Crystal record: Zr2Ni12Si7 (P-3)

This crystal was modelled from Hf2Ni12Si7 (P-3) by replacing Hf by Zr.

Structure relaxed by r2SCAN in our DFT code. Also run on that structure: the hybrid HSE06 (our DFT code). Relaxed separately: PBEsol (our DFT code) and the machine-learned potential MACE-MPA-0.

Computing times, on virtual CPUs of a shared Intel Xeon server
Method | k-points | One run
r2SCAN (our DFT code) | 4×4×9 | 4.5 min on 1 CPU
r2SCAN (VASP) | 4×4×9 | not given
PBEsol (our DFT code) | 4×4×9 | 3.1 min on 1 CPU
HSE06 (our DFT code) | 4×4×9 | 5.5 min on 12 CPUs
HSEsol (our DFT code) | 4×4×9 | 3.1 min on 12 CPUs
MACE-MPA-0 | n/a | 1 s on 1 CPU
One run is the wall time to compute the 21-atom cell from scratch, at fixed geometry with those k-points, plus any analysis of its bands, orbitals and charges, which differs between methods.

The properties listed below are for a state with no moment on Ni. HSE06 tends to make a metal's bands too wide and its moments too large, so a GGA is often nearer to measurement. The density of states is a broadened average over interpolated bands, and can be 20% or more from the value at the Fermi level itself.

Property | Method and value
Formation energy (eV/atom) | r2SCAN gives −0.652, PBEsol gives −0.722, MACE-MPA-0 gives −0.664
Volume per atom (Å³) | r2SCAN gives 12.22, PBEsol gives 12.11, MACE-MPA-0 gives 12.59
Bulk modulus (GPa) | MACE-MPA-0 gives 160
Density of states within 0.4 eV of E_F (states/eV per atom) | r2SCAN gives 0.50, HSE06 gives 0.36, PBEsol gives 0.53

It has no band gap in r2SCAN. It has none in HSE06 or HSEsol either.

At 0 K, MACE-MPA-0 finds it unstable, with imaginary vibration at the zone centre (down to 88i cm⁻¹).

data_Zr2Ni12Si7
_symmetry_space_group_name_H-M 'P-3'
_symmetry_Int_Tables_number 147
_cell_length_a 9.143
_cell_length_b 9.143
_cell_length_c 3.545
_cell_angle_alpha 90
_cell_angle_beta 90
_cell_angle_gamma 120
loop_
_atom_site_label
_atom_site_fract_x
_atom_site_fract_y
_atom_site_fract_z
Si1 0 0 0
Si2 0.4085 0.1191 0.2494
Ni1 0.6179 0.0553 0.2517
Ni2 0.1142 0.262 0.2485
Zr1 0.3333 0.6667 0.253